Relaxed structures: TaNbAsP

In TaNbAsP at 7.5 GPa, every P atom was replaced by Sb or Bi. Each began in the structure of TaNbAsP, and the atoms and the lattice relaxed at 7.5 GPa within its symmetry.

TaNbAsSb (Imm2), at 7.5 GPa, relaxed in PBE (GPAW):
{"group": "Imm2", "cell": {"a": 3.504, "b": 3.593, "c": 11.816}, "sites": [["As", "2a", 0, 0, 0.9192], ["Nb", "2b", 0, 0.5, 0.2582], ["Sb", "2b", 0, 0.5, 0.6673], ["Ta", "2a", 0, 0, 0.4899]]}

TaNbAsBi (Imm2), at 7.5 GPa, relaxed in PBE (GPAW):
{"group": "Imm2", "cell": {"a": 3.556, "b": 3.625, "c": 12.041}, "sites": [["As", "2b", 0, 0.5, 0.9194], ["Bi", "2a", 0, 0, 0.6665], ["Nb", "2a", 0, 0, 0.2638], ["Ta", "2b", 0, 0.5, 0.485]]}
